Relaxed structures: Pt2Cu3

One point defect at a time was put into Pt2Cu3: Cu vacancy (site 2 of 2); C interstitial. The perfect cell has 30 atoms. Its lattice was held, and the atoms relaxed.

A neutral Cu vacancy (site 2 of 2) in Pt2Cu3 (C2/m), 30-atom cell, relaxed in r2SCAN:
29
Lattice="-0.057 5.6834 -4.2066 -0.057 -5.6834 -4.2066 -8.2636 0 -0.0005" pbc="T T T"
Cu -0.118 0 -8.379
Pt -5.84 0 -7.547
Cu -7.54 -1.887 -6.708
Cu -3.354 0 -6.718
Cu -7.54 1.887 -6.708
Cu -5.039 -1.893 -5.898
Cu -5.039 1.893 -5.898
Pt -2.58 -1.876 -5.072
Pt -6.777 0 -5.059
Pt -2.58 1.876 -5.072
Pt -6.74 -3.789 -5.047
Pt -6.74 3.789 -5.047
Cu -4.181 -3.785 -4.208
Cu -0.065 -1.886 -4.211
Cu -4.197 0 -4.23
Cu -0.065 1.886 -4.211
Cu -4.181 3.785 -4.208
Pt -1.64 -3.793 -3.355
Pt -5.779 -1.888 -3.353
Pt -1.647 0 -3.387
Pt -5.779 1.888 -3.353
Pt -1.64 3.793 -3.355
Cu -3.335 -1.891 -2.518
Cu -7.484 0 -2.513
Cu -3.335 1.891 -2.518
Cu -0.85 -1.903 -1.7
Cu -4.98 0 -1.685
Cu -0.85 1.903 -1.7
Pt -2.525 0 -0.851

A neutral Cu vacancy (site 2 of 2) in Pt2Cu3 (C2/m), 30-atom cell, relaxed in PBEsol:
29
Lattice="-0.0574 5.6534 -4.1828 -0.0574 -5.6534 -4.1828 -8.2279 0 -0.0018" pbc="T T T"
Cu -0.118 0 -8.328
Pt -5.821 0 -7.506
Cu -7.512 -1.877 -6.67
Cu -3.346 0 -6.679
Cu -7.512 1.877 -6.67
Cu -5.016 -1.882 -5.867
Cu -5.016 1.882 -5.867
Pt -6.704 -3.769 -5.018
Pt -2.561 -1.866 -5.042
Pt -6.745 0 -5.03
Pt -2.561 1.866 -5.042
Pt -6.704 3.769 -5.018
Cu -4.164 -3.764 -4.186
Cu -0.065 -1.879 -4.186
Cu -4.18 0 -4.205
Cu -0.065 1.879 -4.186
Cu -4.164 3.764 -4.186
Pt -1.643 0 -3.372
Pt -1.641 -3.775 -3.338
Pt -5.762 -1.877 -3.337
Pt -5.762 1.877 -3.337
Pt -1.641 3.775 -3.338
Cu -3.324 -1.881 -2.503
Cu -7.454 0 -2.496
Cu -3.324 1.881 -2.503
Cu -0.844 -1.892 -1.692
Cu -4.955 0 -1.678
Cu -0.844 1.892 -1.692
Pt -2.507 0 -0.847

A neutral C interstitial in Pt2Cu3 (C2/m), 30-atom cell, relaxed in r2SCAN:
31
Lattice="-0.057 5.6834 -4.2066 -0.057 -5.6834 -4.2066 -8.2636 0 -0.0005" pbc="T T T"
Cu -8.3 0 -8.356
Pt -5.759 0 -7.586
Cu -7.494 -1.891 -6.736
Cu -3.372 0 -6.657
Cu -7.494 1.891 -6.736
Cu -5.038 -1.891 -5.91
Cu -0.891 0 -5.934
Cu -5.038 1.891 -5.91
Pt -6.729 0 -5.091
Pt -6.69 -3.761 -5.049
Pt -2.616 -1.903 -5.047
Pt -2.616 1.903 -5.047
Pt -6.69 3.761 -5.049
Cu -8.311 -1.901 -4.259
Cu -8.311 1.901 -4.259
Cu -4.199 -3.737 -4.176
Cu -4.209 0 -4.217
Cu -4.199 3.737 -4.176
Pt -5.789 -1.873 -3.365
Pt -1.675 0 -3.44
Pt -5.789 1.873 -3.365
Pt -1.632 -3.765 -3.332
Pt -1.632 3.765 -3.332
Cu -3.374 -1.908 -2.504
Cu -7.431 0 -2.519
Cu -3.374 1.908 -2.504
Cu -0.835 -1.955 -1.692
Cu -5.023 0 -1.722
Cu -0.835 1.955 -1.692
C -0.941 0 -1.641
Pt -2.697 0 -0.765

A neutral C interstitial in Pt2Cu3 (C2/m), 30-atom cell, relaxed in PBEsol:
31
Lattice="-0.0574 5.6534 -4.1828 -0.0574 -5.6534 -4.1828 -8.2279 0 -0.0018" pbc="T T T"
Cu -8.267 0 -8.305
Pt -5.744 0 -7.544
Cu -7.467 -1.882 -6.696
Cu -7.467 1.882 -6.696
Cu -3.364 0 -6.621
Cu -5.015 -1.882 -5.879
Cu -0.888 0 -5.895
Cu -5.015 1.882 -5.879
Pt -6.695 0 -5.06
Pt -6.661 -3.745 -5.022
Pt -2.6 -1.893 -5.019
Pt -2.6 1.893 -5.019
Pt -6.661 3.745 -5.022
Cu -4.182 -3.72 -4.156
Cu -8.277 -1.891 -4.23
Cu -4.19 0 -4.193
Cu -8.277 1.891 -4.23
Cu -4.182 3.72 -4.156
Pt -1.672 0 -3.417
Pt -1.633 -3.749 -3.318
Pt -5.768 -1.867 -3.349
Pt -5.768 1.867 -3.349
Pt -1.633 3.749 -3.318
Cu -3.359 -1.896 -2.49
Cu -7.399 0 -2.509
Cu -3.359 1.896 -2.49
Cu -0.833 -1.944 -1.688
Cu -4.996 0 -1.716
Cu -0.833 1.944 -1.688
C -0.921 0 -1.627
Pt -2.676 0 -0.764
